Trigonal Hf3S4Se2 from first principles

Hf3S4Se2 was derived from Sn3S4Se2 (P-3m1; itself made from SnS2 by substitution) by replacing Sn by Ge, then replacing Ge by Hf.

rVV10: plane-wave DFT, gave the structure
HSEsol: hybrid DFT, at the rVV10 geometry
r2SCAN: meta-GGA DFT, at the rVV10 geometry

Computing times, on virtual CPUs of a shared Intel Xeon (Granite Rapids) server
Method | k-points | One run
rVV10 | 10×10×2 | 1.8 min on 1 CPU
r2SCAN | 10×10×2 | 75 s on 1 CPU
HSEsol | 6×6×1 | 2.9 min on 2 CPUs
One run is the wall time to compute the 9-atom cell from scratch, at fixed geometry with those k-points, plus any analysis of its bands, orbitals and charges, which differs between methods.

The formation energy's elemental references include the S8 molecule. The geometry comes from the rVV10 functional, which tends to make lattice constants too large, by up to about 3%.

{"space_group": "P-3m1 (No. 164)", "abc_angstrom": [3.709, 3.709, 17.907], "angles": [90, 90, 120], "sites": [["S", "2d", 0.3333, 0.6667, 0.0802], ["S", "2d", 0.6667, 0.3333, 0.2445], ["Se", "2d", 0.3333, 0.6667, 0.4152], ["Hf", "1a", 0, 0, 0], ["Hf", "2c", 0, 0, 0.3232]]}

Band gap (eV): rVV10 gives 0.64, HSEsol gives 1.29, r2SCAN gives 0.97
Formation energy (eV/atom): rVV10 gives −1.556
Volume per atom (Å³): rVV10 gives 23.71
Harmonic-mean electron mass (m_e): rVV10 gives 0.615, r2SCAN gives 0.653
Harmonic-mean hole mass (m_e): rVV10 gives 0.32, r2SCAN gives 0.35

In rVV10 the gap is indirect; the valence edge is mainly Se p and S p; the conduction edge is mainly Hf d.